Relaxed structures: InCrO3

In InCrO3, the spins of the Cr atoms were started parallel, alternating in sign from one plane of Cr to the next, or absent. Indices refer to the conventional cell of the ordered crystal (Pna21). The atoms, the lattice and the sizes of the moments relaxed in each state.

InCrO3 (Pna21), spins ferromagnetic, relaxed in PBE (Quantum ESPRESSO):
{"group": "Pna2_1", "cell": {"a": 5.403, "b": 5.279, "c": 7.609}, "sites": [["Cr", "4a", 0.012, 0.9995, 0.6035], ["In", "4a", 0.0481, 0.5099, 0.8672], ["O", "4a", 0.0631, 0.8829, 0.349], ["O", "4a", 0.1593, 0.3268, 0.1524], ["O", "4a", 0.2212, 0.2982, 0.5278]]}

InCrO3 (Pna21), spins alternating (001) planes, relaxed in PBE (Quantum ESPRESSO):
{"group": "Pna2_1", "cell": {"a": 5.396, "b": 5.283, "c": 7.604}, "sites": [["Cr", "4a", 0.0118, 0.0005, 0.8965], ["In", "4a", 0.0484, 0.4903, 0.6329], ["O", "4a", 0.061, 0.1161, 0.1509], ["O", "4a", 0.1594, 0.673, 0.3477], ["O", "4a", 0.221, 0.7017, 0.972]]}

InCrO3 (Pna21), spins alternating (010) planes, relaxed in PBE (Quantum ESPRESSO):
{"group": "Pna2_1", "cell": {"a": 5.388, "b": 5.223, "c": 7.645}, "sites": [["Cr", "4a", 0.0003, 0, 0.1001], ["In", "4a", 0.0588, 0.5198, 0.3503], ["O", "4a", 0.0574, 0.8762, 0.85], ["O", "4a", 0.1962, 0.3065, 0.6655], ["O", "4a", 0.1974, 0.306, 0.0341]]}

InCrO3 (Pna21), no spin, relaxed in PBE (Quantum ESPRESSO):
{"group": "Pna2_1", "cell": {"a": 5.29, "b": 5.289, "c": 7.501}, "sites": [["Cr", "4a", 0.0021, 0.9988, 0.602], ["In", "4a", 0.0604, 0.5161, 0.8516], ["O", "4a", 0.0271, 0.8827, 0.3495], ["O", "4a", 0.1955, 0.303, 0.1589], ["O", "4a", 0.199, 0.3021, 0.538]]}
